Relaxed structures: KCrS2

In KCrS2, one Cr atom in 7 was replaced by Zn, Pt or Pb. All runs used one cell of 28 atoms, in which the atoms and the lattice relaxed.

KCrS2 (R3m), spin-polarized, relaxed in HSE06:
{"group": "R3m", "cell": {"a": 3.633, "c": 21.496}, "sites": [["Cr", "3a", 0, 0, 0.8314], ["K", "3a", 0, 0, 0.9998], ["S", "3a", 0, 0, 0.2239], ["S", "3a", 0, 0, 0.4394]]}

KCrS2 (R3m), spin-polarized, relaxed in HSE12s:
{"group": "R3m", "cell": {"a": 3.631, "c": 21.513}, "sites": [["Cr", "3a", 0, 0, 0.8315], ["K", "3a", 0, 0, 0.9998], ["S", "3a", 0, 0, 0.2241], ["S", "3a", 0, 0, 0.4391]]}

Zn substituting for Cr in KCrS2 (R3m), 1 in 7, spin-polarized, relaxed in r2SCAN:
{"group": "R3", "cell": {"a": 9.645, "c": 21.476}, "sites": [["Cr", "9b", 0.0463, 0.2371, 0.5497], ["Cr", "9b", 0.142, 0.7143, 0.8826], ["K", "3a", 0, 0, 0.7173], ["K", "9b", 0.0496, 0.2361, 0.3811], ["K", "9b", 0.1449, 0.7143, 0.7133], ["S", "3a", 0, 0, 0.2736], ["S", "3a", 0, 0, 0.4909], ["S", "9b", 0.0467, 0.2379, 0.1565], ["S", "9b", 0.0499, 0.2471, 0.9425], ["S", "9b", 0.1353, 0.7167, 0.4895], ["S", "9b", 0.1425, 0.713, 0.2753], ["Zn", "3a", 0, 0, 0.8851]]}

Zn substituting for Cr in KCrS2 (R3m), 1 in 7, spin-polarized, relaxed in PBEsol:
{"group": "R3", "cell": {"a": 9.522, "c": 21.162}, "sites": [["Cr", "9b", 0.0477, 0.8084, 0.7837], ["Cr", "9b", 0.142, 0.4271, 0.1166], ["K", "3a", 0, 0, 0.2828], ["K", "9b", 0.0478, 0.812, 0.9536], ["K", "9b", 0.1481, 0.4322, 0.2853], ["S", "3a", 0, 0, 0.507], ["S", "3a", 0, 0, 0.7274], ["S", "9b", 0.0469, 0.8097, 0.3922], ["S", "9b", 0.0503, 0.7996, 0.178], ["S", "9b", 0.1349, 0.4174, 0.724], ["S", "9b", 0.1421, 0.4291, 0.5089], ["Zn", "3a", 0, 0, 0.1179]]}

Pt substituting for Cr in KCrS2 (R3m), 1 in 7, spin-polarized, relaxed in r2SCAN:
{"group": "R3", "cell": {"a": 9.655, "c": 21.413}, "sites": [["Cr", "9b", 0.0466, 0.2367, 0.6926], ["Cr", "9b", 0.1432, 0.7132, 0.0257], ["K", "3a", 0, 0, 0.8595], ["K", "9b", 0.0483, 0.2381, 0.5241], ["K", "9b", 0.1442, 0.7144, 0.8564], ["Pt", "3a", 0, 0, 0.0257], ["S", "3a", 0, 0, 0.4181], ["S", "3a", 0, 0, 0.633], ["S", "9b", 0.0472, 0.238, 0.2993], ["S", "9b", 0.0488, 0.2421, 0.084], ["S", "9b", 0.14, 0.7151, 0.6336], ["S", "9b", 0.1428, 0.7138, 0.4184]]}

Pt substituting for Cr in KCrS2 (R3m), 1 in 7, spin-polarized, relaxed in PBEsol:
{"group": "R3", "cell": {"a": 9.55, "c": 21.038}, "sites": [["Cr", "9b", 0.0463, 0.8102, 0.7836], ["Cr", "9b", 0.1435, 0.4305, 0.1167], ["K", "3a", 0, 0, 0.284], ["K", "9b", 0.048, 0.8109, 0.9534], ["K", "9b", 0.1433, 0.4289, 0.2856], ["Pt", "3a", 0, 0, 0.1171], ["S", "3a", 0, 0, 0.5091], ["S", "3a", 0, 0, 0.7254], ["S", "9b", 0.0475, 0.8096, 0.3917], ["S", "9b", 0.0486, 0.8063, 0.1749], ["S", "9b", 0.1398, 0.4243, 0.7265], ["S", "9b", 0.1427, 0.4285, 0.5095]]}

Pb substituting for Cr in KCrS2 (R3m), 1 in 7, spin-polarized, relaxed in r2SCAN:
{"group": "R3", "cell": {"a": 9.807, "c": 21.569}, "sites": [["Cr", "9b", 0.0431, 0.8104, 0.7842], ["Cr", "9b", 0.1441, 0.4333, 0.1163], ["K", "3a", 0, 0, 0.2848], ["K", "9b", 0.0482, 0.8136, 0.954], ["K", "9b", 0.1525, 0.4361, 0.2842], ["Pb", "3a", 0, 0, 0.1185], ["S", "3a", 0, 0, 0.5068], ["S", "3a", 0, 0, 0.7267], ["S", "9b", 0.0461, 0.809, 0.3912], ["S", "9b", 0.0536, 0.7851, 0.1798], ["S", "9b", 0.1231, 0.4018, 0.7221], ["S", "9b", 0.1411, 0.4298, 0.5097]]}

Pb substituting for Cr in KCrS2 (R3m), 1 in 7, spin-polarized, relaxed in PBEsol:
{"group": "R3", "cell": {"a": 9.704, "c": 21.215}, "sites": [["Cr", "9b", 0.0432, 0.8104, 0.0697], ["Cr", "9b", 0.1442, 0.433, 0.4018], ["K", "3a", 0, 0, 0.571], ["K", "9b", 0.0484, 0.8138, 0.2402], ["K", "9b", 0.1529, 0.4365, 0.5699], ["Pb", "3a", 0, 0, 0.4046], ["S", "3a", 0, 0, 0.0132], ["S", "3a", 0, 0, 0.7915], ["S", "9b", 0.0465, 0.8093, 0.6775], ["S", "9b", 0.0543, 0.7818, 0.4649], ["S", "9b", 0.1211, 0.3989, 0.0085], ["S", "9b", 0.141, 0.4299, 0.7946]]}

Pb substituting for Cr in KCrS2 (R3m), 1 in 7, spin-polarized, relaxed in HSE06:
{"group": "R3", "cell": {"a": 9.795, "c": 21.611}, "sites": [["Cr", "9b", 0.043, 0.8105, 0.7842], ["Cr", "9b", 0.144, 0.4335, 0.1165], ["K", "3a", 0, 0, 0.2854], ["K", "9b", 0.048, 0.813, 0.9538], ["K", "9b", 0.1517, 0.435, 0.2842], ["Pb", "3a", 0, 0, 0.1183], ["S", "3a", 0, 0, 0.5069], ["S", "3a", 0, 0, 0.7267], ["S", "9b", 0.046, 0.809, 0.3917], ["S", "9b", 0.0534, 0.7864, 0.1795], ["S", "9b", 0.1236, 0.4027, 0.7223], ["S", "9b", 0.1414, 0.4298, 0.5093]]}

Pb substituting for Cr in KCrS2 (R3m), 1 in 7, spin-polarized, relaxed in HSE12s:
{"group": "R3", "cell": {"a": 9.786, "c": 21.626}, "sites": [["Cr", "9b", 0.0437, 0.233, 0.5501], ["Cr", "9b", 0.1439, 0.7096, 0.8825], ["K", "3a", 0, 0, 0.7147], ["K", "9b", 0.0499, 0.2319, 0.3824], ["K", "9b", 0.1463, 0.7146, 0.713], ["Pb", "3a", 0, 0, 0.8817], ["S", "3a", 0, 0, 0.2737], ["S", "3a", 0, 0, 0.4927], ["S", "9b", 0.0449, 0.2369, 0.1571], ["S", "9b", 0.054, 0.2629, 0.9446], ["S", "9b", 0.1207, 0.7198, 0.4869], ["S", "9b", 0.1422, 0.7126, 0.2753]]}
